NiSnCl6 (R3)

NiSnCl6 was built from NiSnBr6 (R3; itself made from FeCl3 by substitution) by replacing Br by Cl.

Structure relaxed by rev-vdW-DF2 in the program VASP. Also run on that structure: the hybrid r2SCAN0 (VASP) and LDA (Quantum ESPRESSO).

Computing times, on virtual CPUs of a shared server
Method | k-points | One run
rev-vdW-DF2 (VASP) | 5×5×5 | not given
LDA (Quantum ESPRESSO) | 5×5×5 | 7.4 min on 4 CPUs
r2SCAN0 (VASP) | 3×3×3 | not given
One run is the wall time to compute the 8-atom cell from scratch, at fixed geometry with those k-points, plus any analysis of its bands, orbitals and charges, which differs between methods.

The spins were started parallel, and another order may lie lower.

Method | Band gap (eV) | Formation energy (eV/atom) | Spin moment per atom (μB) | Volume per atom (Å³)
rev-vdW-DF2 | 1.34 | −0.969 | 0.25 | 23.71
r2SCAN0 | 5.01 | n/a | 0.25 | n/a
LDA | 1.05 | n/a | 0.25 | n/a

In rev-vdW-DF2 the valence edge is mainly Cl p and Ni d; the conduction edge is mainly Ni d and Cl p. Local-orbital LDA in the program SIESTA disagrees on the volume per atom, giving 21.89 Å³. mBJ in the program VASP has no result, as it failed a test of convergence.

At 0 K, local-orbital LDA in the program SIESTA finds no imaginary vibration at the zone centre.

The crystal is trigonal (R3). Its primitive cell in POSCAR format:
NiSnCl6
1.0
3.0746 1.7751 5.7916
-3.0746 1.7751 5.7916
0 -3.5503 5.7916
Ni Cl Sn
1 6 1
Direct
0.3336 0.3336 0.3336
0.9316 0.564 0.2653
0.2653 0.9316 0.564
0.4251 0.7247 0.0892
0.7247 0.0892 0.4251
0.0892 0.4251 0.7247
0.564 0.2653 0.9316
0.6665 0.6665 0.6665

Ni has 6 Cl at 2.39 Å; Sn has 6 Cl at 2.47 Å.